Relaxed structures: CaMgAsO4F

The amount of P in CaMgAsO4F was varied, by putting it in place of one O atom (3-fold site) in cells of 48, 32 and 16 atoms. In each cell the atoms and the lattice relaxed.

P substituting for O (3-fold site) in CaMgAsO4F (C2/c), 4.17% P, spin-polarized, relaxed in HSE06:
48
Lattice="-0.5799 -4.5655 -6.674 -0.5388 4.4424 -6.5928 10.1704 4.5505 0.0987" pbc="T T T"
O 5.533 2.835 -10.234
F 0.805 0.607 -9.906
Ca 0.927 2.878 -9.912
Ca 7.76 2.948 -9.92
As 4.381 1.703 -9.742
O -0.279 -2.048 -9.013
O 3.134 2.508 -8.897
O 4.946 0.519 -8.654
O 8.304 5.028 -8.7
Mg 0.119 -0.071 -8.218
Mg 6.868 -0.008 -8.182
Mg 3.49 4.432 -8.167
O 2.038 -0.56 -7.642
O 0.512 1.889 -7.454
O 5.396 3.916 -7.527
O 7.283 1.903 -7.409
Ca 6.374 5.927 -6.781
As 2.759 -1.666 -6.59
Ca 2.864 1.45 -6.617
F 2.646 3.689 -6.562
F 6.188 -0.831 -6.516
Ca 9.444 1.511 -6.457
As 6.19 2.834 -6.512
F 9.592 3.757 -6.481
As 9.559 7.359 -6.496
O 1.632 -2.643 -5.78
O 5.077 1.858 -5.697
O 8.453 6.371 -5.688
O 3.521 -0.677 -5.449
O 0.036 3.812 -5.392
O 7.023 3.828 -5.441
Mg 5.534 -0.018 -4.858
Mg 1.896 4.327 -4.895
P 4.37 5.169 -4.861
Mg 8.886 4.491 -4.822
O 7.516 0.678 -4.436
O 0.621 0.544 -4.349
O 2.479 2.524 -4.047
O 9.352 2.611 -3.993
F 4.75 0.734 -3.234
As 1.373 1.546 -3.223
As 8.183 1.658 -3.241
F 8.145 5.247 -3.194
Ca 4.705 2.934 -3.037
O 7.05 2.587 -2.384
O 2.109 0.463 -2.175
O 4.377 1.993 -0.906
O 9.369 4.01 -0.95

P substituting for O (3-fold site) in CaMgAsO4F (C2/c), 4.17% P, spin-polarized, relaxed in PBEsol:
48
Lattice="-0.5897 -4.5467 -6.6366 -0.5392 4.4449 -6.5709 10.1179 4.5529 0.1032" pbc="T T T"
O -0.574 -0.725 -11.974
O 5.506 2.865 -10.177
F 0.792 0.639 -9.853
Ca 0.913 2.898 -9.871
Ca 7.719 2.983 -9.907
As 4.341 1.71 -9.712
O -0.32 -2.017 -8.958
O 3.072 2.526 -8.87
O 4.88 0.542 -8.563
O 8.228 5.042 -8.633
Mg 0.103 -0.063 -8.179
Mg 6.815 0.019 -8.133
Mg 3.464 4.439 -8.136
O 2.032 -0.562 -7.631
O 5.361 3.935 -7.508
O 0.532 1.88 -7.424
O 7.263 1.916 -7.357
Ca 6.344 5.934 -6.788
Ca 2.858 1.444 -6.627
As 2.754 -1.661 -6.543
F 6.145 -0.83 -6.48
As 6.142 2.846 -6.467
F 2.624 3.673 -6.537
As 9.509 7.362 -6.466
Ca 9.4 1.518 -6.426
F 9.522 3.753 -6.444
O 1.607 -2.641 -5.725
O 5.012 1.864 -5.654
O 8.383 6.373 -5.653
O 3.49 -0.64 -5.391
O 6.949 3.863 -5.366
Mg 1.895 4.327 -4.869
P 4.37 5.154 -4.887
Mg 5.487 -0.009 -4.829
Mg 8.834 4.505 -4.789
O 0.627 0.537 -4.351
O 7.474 0.683 -4.444
O 2.49 2.538 -4.021
O 9.32 2.625 -3.984
F 4.719 0.763 -3.212
As 1.365 1.552 -3.204
As 8.129 1.675 -3.231
F 8.098 5.279 -3.171
Ca 4.664 2.958 -3.022
O 6.984 2.62 -2.377
O 2.074 0.463 -2.119
O 9.339 4.019 -0.97
O 4.398 1.981 -0.907

P substituting for O (3-fold site) in CaMgAsO4F (C2/c), 4.17% P, spin-polarized, relaxed in r2SCAN:
48
Lattice="-0.5882 -4.5603 -6.6364 -0.5512 4.4412 -6.5579 10.1257 4.5427 0.1164" pbc="T T T"
O 5.497 2.84 -10.158
F 0.772 0.616 -9.85
Ca 0.917 2.883 -9.87
Ca 7.722 2.949 -9.878
As 4.344 1.699 -9.67
O -0.302 -2.037 -8.954
O 3.087 2.511 -8.834
O 4.898 0.523 -8.558
O 8.234 5.027 -8.617
Mg 0.099 -0.068 -8.173
Mg 6.823 -0.011 -8.122
Mg 3.456 4.43 -8.112
O 2.025 -0.563 -7.62
O 5.353 3.909 -7.484
O 0.509 1.881 -7.413
O 7.247 1.896 -7.362
Ca 6.338 5.916 -6.75
As 2.739 -1.666 -6.551
Ca 2.828 1.447 -6.563
F 6.15 -0.84 -6.465
As 6.149 2.826 -6.463
F 2.604 3.685 -6.524
Ca 9.393 1.504 -6.4
F 9.54 3.749 -6.426
As 9.504 7.348 -6.443
O 1.603 -2.647 -5.744
O 5.031 1.855 -5.637
O 8.391 6.36 -5.633
O 3.483 -0.677 -5.386
O 6.98 3.82 -5.38
O 0.012 3.807 -5.336
Mg 1.88 4.331 -4.863
Mg 5.497 -0.024 -4.819
Mg 8.839 4.485 -4.778
P 4.347 5.166 -4.829
O 7.483 0.676 -4.424
O 0.619 0.549 -4.346
O 2.475 2.525 -4.029
O 9.322 2.607 -3.962
F 4.722 0.732 -3.204
As 1.363 1.548 -3.202
As 8.141 1.657 -3.216
F 8.101 5.245 -3.162
Ca 4.681 2.935 -3.027
O 7.003 2.597 -2.369
O 2.087 0.466 -2.138
O 4.379 1.985 -0.895
O 9.335 4.001 -0.946

P substituting for O (3-fold site) in CaMgAsO4F (C2/c), 6.25% P, spin-polarized, relaxed in HSE06:
32
Lattice="6.7689 0.0587 0.0681 -0.6268 -4.608 -6.7492 -0.5491 4.4361 -6.6377" pbc="T T T"
O -0.516 -0.869 -12.227
Mg 1.276 -0.256 -11.659
P 3.745 0.625 -11.597
F 0.793 0.589 -9.98
Ca 4.098 -1.641 -9.786
As 4.363 1.694 -9.788
O -0.367 -2.067 -9.177
O 3.13 2.51 -8.925
O 4.937 0.491 -8.732
Mg 0.077 -0.068 -8.266
O 3.768 -2.586 -7.653
O 1.991 -0.585 -7.674
O 0.48 1.857 -7.51
Ca -0.501 -3.145 -7.001
As 2.74 -1.69 -6.641
Ca 2.756 1.45 -6.602
As 6.122 2.817 -6.556
F 2.656 3.713 -6.593
F 6.146 -0.845 -6.546
O 1.612 -2.692 -5.86
O 5.012 1.814 -5.777
O 3.48 -0.717 -5.472
Mg 5.51 -0.03 -4.873
O 0.696 0.609 -4.485
O 2.517 2.574 -4.041
O 6.069 -1.61 -3.635
Ca 1.535 -1.566 -3.345
F 4.699 0.744 -3.255
As 1.368 1.59 -3.3
O 2.031 0.53 -2.161
Mg 4.02 0.01 -1.568
O 5.919 -0.499 -0.923

P substituting for O (3-fold site) in CaMgAsO4F (C2/c), 6.25% P, spin-polarized, relaxed in PBEsol:
32
Lattice="6.726 0.0652 0.0767 -0.6364 -4.5833 -6.7078 -0.5499 4.4401 -6.6168" pbc="T T T"
O -0.565 -0.824 -12.113
Mg 1.257 -0.221 -11.591
P 3.728 0.64 -11.585
F 0.786 0.633 -9.918
As 4.321 1.704 -9.752
Ca 4.05 -1.592 -9.736
O -0.401 -2.018 -9.137
O 3.072 2.529 -8.883
O 4.873 0.505 -8.649
Mg 0.065 -0.054 -8.223
O 1.988 -0.572 -7.653
O 3.771 -2.573 -7.616
O 0.494 1.861 -7.464
Ca -0.49 -3.13 -6.996
As 2.733 -1.677 -6.589
Ca 2.736 1.458 -6.595
F 2.609 3.712 -6.572
F 6.096 -0.849 -6.506
As 6.068 2.826 -6.509
O 1.58 -2.677 -5.802
O 4.943 1.816 -5.734
O 3.444 -0.681 -5.397
Mg 5.459 -0.025 -4.842
O 0.698 0.604 -4.503
O 2.525 2.587 -4.038
O 6.042 -1.584 -3.594
Ca 1.538 -1.543 -3.362
As 1.355 1.6 -3.3
F 4.665 0.772 -3.233
O 1.993 0.536 -2.123
Mg 3.985 0.019 -1.559
O 5.879 -0.481 -0.915

P substituting for O (3-fold site) in CaMgAsO4F (C2/c), 6.25% P, spin-polarized, relaxed in r2SCAN:
32
Lattice="6.7417 0.0534 0.0817 -0.6346 -4.5995 -6.7099 -0.564 4.4374 -6.6048" pbc="T T T"
O -0.549 -0.863 -12.13
Mg 1.25 -0.242 -11.587
P 3.712 0.637 -11.529
F 0.761 0.6 -9.921
Ca 4.075 -1.635 -9.753
As 4.328 1.692 -9.713
O -0.389 -2.046 -9.137
O 3.086 2.514 -8.857
O 4.889 0.49 -8.639
Mg 0.058 -0.065 -8.219
O 3.756 -2.584 -7.61
O 1.973 -0.582 -7.644
O 0.468 1.855 -7.468
Ca -0.497 -3.145 -6.978
As 2.723 -1.684 -6.6
F 2.608 3.717 -6.558
F 6.107 -0.857 -6.496
Ca 2.717 1.453 -6.547
As 6.077 2.81 -6.502
O 1.587 -2.686 -5.814
O 4.963 1.811 -5.713
O 3.448 -0.711 -5.411
Mg 5.472 -0.04 -4.835
O 0.694 0.608 -4.492
O 2.515 2.57 -4.036
O 6.05 -1.605 -3.589
Ca 1.547 -1.562 -3.357
As 1.356 1.591 -3.293
F 4.673 0.738 -3.227
O 2.006 0.533 -2.132
Mg 3.997 0.011 -1.549
O 5.89 -0.504 -0.908

P substituting for O (3-fold site) in CaMgAsO4F (C2/c), 12.5% P, spin-polarized, relaxed in HSE06:
16
Lattice="3.3291 -4.4971 -0.0272 3.4949 4.6219 0.1316 -2.7865 0.0643 6.8291" pbc="T T T"
F 3.291 -0.782 0.091
As 3.39 2.904 0.123
O 2.271 1.87 0.853
O 0.713 -0.783 1.137
Mg 2.513 -0.057 1.8
P 5.017 0.857 1.881
O 3.206 -1.501 3.126
F 1.886 0.846 3.488
As 2.066 -2.662 3.571
Ca 2.054 3.084 3.85
O 0.837 -1.815 4.43
O -0.728 0.68 4.742
Mg 1.256 0.116 5.259
O 3.185 -0.388 5.928
O 1.66 2.09 5.944
Ca 0.703 -2.974 6.55

P substituting for O (3-fold site) in CaMgAsO4F (C2/c), 12.5% P, spin-polarized, relaxed in PBEsol:
16
Lattice="3.2841 -4.481 0.0018 3.4748 4.6245 0.1342 -2.7272 0.0366 6.7823" pbc="T T T"
F 3.232 -0.781 0.101
As 3.363 2.89 0.159
O 2.213 1.843 0.855
O 0.662 -0.808 1.237
Mg 2.495 -0.052 1.812
P 5.003 0.851 1.841
O 3.213 -1.483 3.123
As 2.064 -2.671 3.54
F 1.904 0.866 3.488
Ca 2.076 3.101 3.82
O 0.828 -1.803 4.408
O -0.711 0.665 4.736
Mg 1.271 0.107 5.235
O 3.195 -0.393 5.925
O 1.719 2.071 5.916
Ca 0.723 -2.979 6.474

P substituting for O (3-fold site) in CaMgAsO4F (C2/c), 12.5% P, spin-polarized, relaxed in r2SCAN:
16
Lattice="3.314 -4.4892 -0.0143 3.4898 4.6213 0.1357 -2.7604 0.0548 6.7878" pbc="T T T"
F 3.274 -0.783 0.101
As 3.384 2.907 0.128
O 2.263 1.877 0.876
O 0.705 -0.766 1.144
Mg 2.511 -0.057 1.8
P 5.011 0.853 1.879
O 3.212 -1.5 3.115
F 1.878 0.839 3.473
As 2.07 -2.667 3.561
Ca 2.073 3.079 3.808
O 0.834 -1.807 4.408
O -0.721 0.681 4.751
Mg 1.262 0.111 5.237
O 3.188 -0.394 5.89
O 1.689 2.081 5.912
Ca 0.722 -2.982 6.51
